Relaxed structures: LaScBiAlO6

Shear strain was applied to LaScBiAlO6 between [11-20] and [1-100]. The strain is the decrease of the right angle between them, in hundredths of a radian. Indices refer to the conventional cell of the ordered crystal (R3). Only the atoms relaxed in the strained cells.

LaScBiAlO6 (R3), +1.8% shear strain between [11-20] and [1-100], relaxed in PBE (VASP):
10
Lattice="2.9014 1.6924 -4.6396 -0.03 -3.3329 -4.6396 -2.8714 1.6405 -4.6396" pbc="T T T"
La -0.002 -0.012 -10.893
O 1.262 -1.748 -8.364
O -2.164 -0.25 -8.363
O 0.904 1.997 -8.354
Bi -0.002 -0.004 -7.258
O -0.599 -1.932 -6.097
O 1.976 0.494 -6.1
O -1.377 1.456 -6.091
Sc -0.003 -0.001 -3.085
Al 0.005 0 -0.171

LaScBiAlO6 (R3), +3.6% shear strain between [11-20] and [1-100], relaxed in PBE (VASP):
10
Lattice="2.9164 1.7184 -4.6396 -0.06 -3.3329 -4.6396 -2.8564 1.6145 -4.6396" pbc="T T T"
La -0.005 -0.025 -10.891
O 1.245 -1.735 -8.369
O -2.163 -0.27 -8.367
O 0.923 2.006 -8.348
Bi -0.005 -0.008 -7.258
O -0.621 -1.928 -6.098
O 1.987 0.52 -6.104
O -1.364 1.444 -6.086
Sc -0.007 -0.003 -3.085
Al 0.01 -0.001 -0.171

LaScBiAlO6 (R3), +5.4% shear strain between [11-20] and [1-100], relaxed in PBE (VASP):
10
Lattice="2.9314 1.7444 -4.6396 -0.09 -3.3329 -4.6396 -2.8414 1.5885 -4.6396" pbc="T T T"
La -0.008 -0.037 -10.887
O 1.228 -1.721 -8.374
O -2.159 -0.289 -8.373
O 0.942 2.015 -8.341
Bi -0.009 -0.013 -7.258
O -0.645 -1.925 -6.099
O 1.999 0.545 -6.108
O -1.352 1.432 -6.08
Sc -0.011 -0.006 -3.084
Al 0.014 -0.001 -0.171
